Computed properties of Fe2CuNi (P3m1)

Fe2CuNi was modelled from Fe2CoNi (P3m1; itself made from Co by substitution) by replacing Co by Cu.

How was it computed?
We optimised the atoms and lattice with plane-wave PBE in VASP, keeping the symmetry. We then ran LAK (VASP) on the result. For comparison we relaxed it with the machine-learned potential MACE-MPA-0.

Computing times, on virtual CPUs of a shared server
Method | k-points | One run
PBE (VASP) | 16×16×4 | 3.5 min on 1 CPU
LAK (VASP) | 16×16×4 | 9.9 min on 2 CPUs
MACE-MPA-0 | n/a | 1.3 s on 1 CPU
One run is the wall time to compute the 4-atom cell from scratch, at fixed geometry with those k-points, plus any analysis of its bands, orbitals and charges, which differs between methods.

A machine-learned potential finds that this structure, once disturbed, distorts and gains at least 43 meV per atom. The plasma energy is the unscreened one, from the bands' slopes on the Fermi surface, which was sampled on a fine grid of its own, and not on the k-mesh. It is not the plasmon's energy, which is shifted by transitions between bands. Among metals that have been measured, Drude fits to optical data mostly come within 10% of such values for simple and noble metals. They are up to about 40% lower for transition metals and their compounds, and lower still for strongly correlated ones. The mean over directions is a root mean square. The spins were started parallel, and another order may lie lower.

Where are the atoms?
Trigonal, P3m1 (No. 156), with a = 2.521 Å, c = 8.465 Å
Fe 1b (1/3, 2/3, 0.125), 1c (2/3, 1/3, 0.383)
Cu 1c (2/3, 1/3, 0.871)
Ni 1b (1/3, 2/3, 0.621)

What does the calculation predict?
Property | PBE | MACE-MPA-0 | LAK
Formation energy (eV/atom) | 0.080 | 0.089 | n/a
Spin moment per atom (μB) | 1.42 | n/a | 1.58
Volume per atom (Å³) | 11.65 | 11.85 | n/a
Drude plasma energy (mean over directions), in eV | 5.49 | n/a | n/a

It has no band gap in PBE, and the states at the Fermi level are mainly Fe d and Ni d. PBEsol in the program GPAW has no result, as it didn't converge within the allowed steps.

What is known of its stability?
At 0 K, MACE-MPA-0 finds no imaginary vibration in a supercell of 64 atoms. In PBE it is unstable against its elements.